Relaxed structures from a DFT study of SiGe (F-43m) with Sn on 3.7% of the Si sites (8.7×10²⁰ cm⁻³); ordered alloy, periodic array of neutral dopants, at the undoped r2SCAN lattice

They can include metastable forms, forms that only their symmetry keeps from distorting, and reference structures, such as a clean host or a free molecule. Many lattices were held, and may come from another functional.

A doped cell (Ge27SnSi26), relaxed in r2SCAN on the undoped crystal's lattice:
{"group": "F-43m", "cell": {"a": 16.64}, "sites": [["Ge", "4a", 0, 0, 0], ["Ge", "16e", 0.1614, 0.1614, 0.3386], ["Ge", "16e", 0.1667, 0.1667, 0.6667], ["Ge", "24f", 0, 0, 0.3332], ["Ge", "48h", 0, 0.1668, 0.1668], ["Si", "16e", 0.0834, 0.0834, 0.9166], ["Si", "16e", 0.0834, 0.0834, 0.5834], ["Si", "24g", 0.0834, 0.25, 0.75], ["Si", "48h", 0.0823, 0.0823, 0.2501], ["Sn", "4c", 0.25, 0.25, 0.25]]}
